Relaxed structures: MgHf3N

In MgHf3N, a fraction x of the Mg atoms was replaced by Ca. Every composition used one cell of 15 atoms with 3 of these sites, and the atoms and the lattice relaxed.

MgHf3N (R-3m), relaxed in r2SCAN (VASP):
{"group": "R-3m", "cell": {"a": 6.29, "c": 7.678}, "sites": [["Hf", "9e", 0, 0.5, 0], ["Mg", "3a", 0, 0, 0], ["N", "3b", 0, 0, 0.5]]}

MgHf3N (R-3m), relaxed in PBEsol (VASP):
{"group": "R-3m", "cell": {"a": 6.254, "c": 7.645}, "sites": [["Hf", "9e", 0, 0.5, 0], ["Mg", "3a", 0, 0, 0], ["N", "3b", 0, 0, 0.5]]}

CaMg2Hf9N3 (P-3m1), relaxed in PBEsol (VASP):
{"group": "P-3m1", "cell": {"a": 6.31, "c": 7.733}, "sites": [["Ca", "1a", 0, 0, 0], ["Hf", "3e", 0, 0.5, 0], ["Hf", "6i", 0.1687, 0.3374, 0.338], ["Mg", "2d", "1/3", "2/3", 0.6682], ["N", "1b", 0, 0, 0.5], ["N", "2d", "1/3", "2/3", 0.1687]]}

Ca2MgHf9N3 (P-3m1), relaxed in PBEsol (VASP):
{"group": "P-3m1", "cell": {"a": 6.363, "c": 7.799}, "sites": [["Ca", "2d", "1/3", "2/3", 0.6602], ["Hf", "3e", 0, 0.5, 0], ["Hf", "6i", 0.1642, 0.3284, 0.3278], ["Mg", "1a", 0, 0, 0], ["N", "1b", 0, 0, 0.5], ["N", "2d", "1/3", "2/3", 0.1648]]}

CaHf3N (R-3m), relaxed in r2SCAN (VASP):
{"group": "R-3m", "cell": {"a": 6.479, "c": 7.934}, "sites": [["Ca", "3a", 0, 0, 0], ["Hf", "9e", 0, 0.5, 0], ["N", "3b", 0, 0, 0.5]]}

CaHf3N (R-3m), relaxed in PBEsol (VASP):
{"group": "R-3m", "cell": {"a": 6.419, "c": 7.858}, "sites": [["Ca", "3a", 0, 0, 0], ["Hf", "9e", 0, 0.5, 0], ["N", "3b", 0, 0, 0.5]]}
